Relaxed structures: Fe6BP2

In Fe6BP2, the spins of the Fe atoms were started parallel, alternating in sign from one plane of Fe to the next, or absent. Indices refer to the conventional cell of the ordered crystal (P-62m). The atoms, the lattice and the sizes of the moments relaxed in each state.

Fe6BP2 (P-62m), spins ferromagnetic, relaxed in PBEsol (GPAW):
{"group": "P-62m", "cell": {"a": 5.914, "c": 3.046}, "sites": [["B", "1a", 0, 0, 0], ["Fe", "3f", 0, 0.3895, 0], ["Fe", "3g", 0, 0.7508, 0.5], ["P", "2d", "1/3", "2/3", 0.5]]}

Fe6BP2 (P-62m), no spin, relaxed in r2SCAN (VASP):
{"group": "P-62m", "cell": {"a": 5.516, "c": 3.356}, "sites": [["B", "1a", 0, 0, 0], ["Fe", "3f", 0, 0.3984, 0], ["Fe", "3g", 0, 0.7531, 0.5], ["P", "2d", "1/3", "2/3", 0.5]]}

Fe6BP2 (P-62m), no spin, relaxed in PBEsol (GPAW):
{"group": "P-62m", "cell": {"a": 5.538, "c": 3.346}, "sites": [["B", "1a", 0, 0, 0], ["Fe", "3f", 0, 0.3965, 0], ["Fe", "3g", 0, 0.7523, 0.5], ["P", "2d", "1/3", "2/3", 0.5]]}
